Relaxed structures: BaNiGe2

Films of BaNiGe2 were cut with (10-10) or (11-20) faces. Each has the bulk's composition, and bare surfaces. Indices refer to the conventional cell of the ordered crystal (R-3m). The in-plane lattice was held at the bulk's, and all atoms relaxed.

The (10-10) surface of BaNiGe2 (R-3m), 11.7 Å film, relaxed in r2SCAN:
40
Lattice="4.0816 0 0 0 18.3173 0 0 0 23.5386" pbc="T T F"
Ba 2.041 6.217 6.309
Ge 2.041 2.89 6.478
Ge 2.041 9.612 6.522
Ni 2.041 15.093 6.843
Ba 0 12.138 7.323
Ni 0 3.099 7.589
Ge 0 8.453 7.651
Ge 0 15.697 7.656
Ba 2.041 -0.001 8.283
Ge 2.041 3.916 8.827
Ni 2.041 9.241 8.912
Ge 2.041 14.305 8.993
Ge 0 2.335 9.832
Ba 0 6.161 10.004
Ni 0 15.175 10.021
Ge 0 9.885 10.06
Ni 2.041 2.98 11.086
Ge 2.041 15.963 11.105
Ge 2.041 8.472 11.234
Ba 2.041 12.174 11.358
Ba 0 0.038 12.181
Ge 0 3.74 12.305
Ge 0 14.566 12.434
Ni 0 9.232 12.453
Ge 2.041 2.327 13.478
Ba 2.041 6.05 13.535
Ni 2.041 15.354 13.518
Ge 2.041 9.876 13.707
Ge 0 16.224 14.545
Ni 0 2.971 14.627
Ge 0 8.295 14.711
Ba 0 12.213 15.256
Ge 2.041 3.758 15.888
Ni 2.041 9.113 15.949
Ge 2.041 14.832 15.883
Ba 2.041 0.074 16.216
Ni 0 15.436 16.696
Ge 0 2.6 17.017
Ge 0 9.322 17.061
Ba 0 5.994 17.229

The (10-10) surface of BaNiGe2 (R-3m), 11.7 Å film, relaxed in PBEsol:
40
Lattice="4.0564 0 0 0 18.0126 0 0 0 23.5386" pbc="T T F"
Ba 2.028 6.1 6.377
Ge 2.028 2.814 6.507
Ge 2.028 9.465 6.53
Ni 2.028 14.841 6.852
Ba 0 11.944 7.362
Ni 0 3.064 7.621
Ge 0 8.303 7.684
Ge 0 15.445 7.683
Ba 2.028 17.998 8.354
Ge 2.028 3.857 8.859
Ni 2.028 9.083 8.91
Ge 2.028 14.045 9.008
Ge 0 2.277 9.855
Ba 0 6.059 10.025
Ni 0 14.91 10.03
Ge 0 9.75 10.053
Ni 2.028 2.931 11.102
Ge 2.028 15.718 11.112
Ge 2.028 8.326 11.228
Ba 2.028 11.974 11.359
Ba 0 0.034 12.18
Ge 0 3.683 12.311
Ni 0 9.078 12.436
Ge 0 14.303 12.426
Ge 2.028 2.259 13.485
Ba 2.028 5.949 13.513
Ni 2.028 15.111 13.509
Ge 2.028 9.732 13.683
Ge 0 15.976 14.531
Ni 0 2.925 14.628
Ge 0 8.151 14.68
Ba 0 12.023 15.185
Ge 2.028 3.706 15.855
Ni 2.028 8.945 15.918
Ge 2.028 14.576 15.855
Ba 2.028 0.065 16.176
Ni 0 15.18 16.686
Ge 0 2.544 17.009
Ge 0 9.194 17.031
Ba 0 5.908 17.161

The (11-20) surface of BaNiGe2 (R-3m), 14.2 Å film, relaxed in r2SCAN:
28
Lattice="6.5447 0.0234 0 -2.569 6.5862 0 0 0 25.1689" pbc="T T F"
Ba -1.285 3.293 6.098
Ge 1.969 1.997 6.424
Ge 2.006 4.613 6.424
Ni 3.272 0.012 6.652
Ba 0 0 8.323
Ge 3.535 1.431 8.521
Ni 1.988 3.305 8.526
Ge 0.44 5.178 8.521
Ni 3.272 0.012 10.538
Ge 1.737 1.943 10.533
Ba -1.285 3.293 10.534
Ge 2.238 4.666 10.533
Ba 0 0 12.584
Ge 3.503 1.367 12.584
Ni 1.988 3.305 12.584
Ge 0.473 5.243 12.584
Ni 3.272 0.012 14.631
Ge 1.737 1.943 14.636
Ba -1.285 3.293 14.635
Ge 2.238 4.666 14.636
Ge 3.535 1.431 16.648
Ni 1.988 3.305 16.643
Ge 0.44 5.178 16.648
Ba 0 0 16.846
Ni 3.272 0.012 18.517
Ge 1.969 1.997 18.745
Ge 2.006 4.613 18.745
Ba -1.285 3.293 19.071

The (11-20) surface of BaNiGe2 (R-3m), 14.2 Å film, relaxed in PBEsol:
28
Lattice="6.4448 0 0 -2.5532 6.5456 0 0 0 25.1689" pbc="T T F"
Ba -1.277 3.273 6.192
Ge 1.925 1.97 6.451
Ge 1.966 4.576 6.451
Ni 3.222 0 6.682
Ba 0 0 8.363
Ni 1.946 3.273 8.544
Ge 3.493 1.411 8.554
Ge 0.398 5.134 8.554
Ge 1.685 1.917 10.544
Ge 2.206 4.629 10.544
Ni 3.222 0 10.553
Ba -1.277 3.273 10.56
Ba 0 0 12.584
Ge 3.458 1.35 12.584
Ni 1.946 3.273 12.584
Ge 0.434 5.195 12.584
Ni 3.222 0 14.616
Ge 1.685 1.917 14.625
Ba -1.277 3.273 14.609
Ge 2.206 4.629 14.625
Ge 3.493 1.411 16.615
Ni 1.946 3.273 16.625
Ge 0.398 5.134 16.615
Ba 0 0 16.806
Ni 3.222 0 18.487
Ge 1.925 1.97 18.718
Ge 1.966 4.576 18.718
Ba -1.277 3.273 18.977
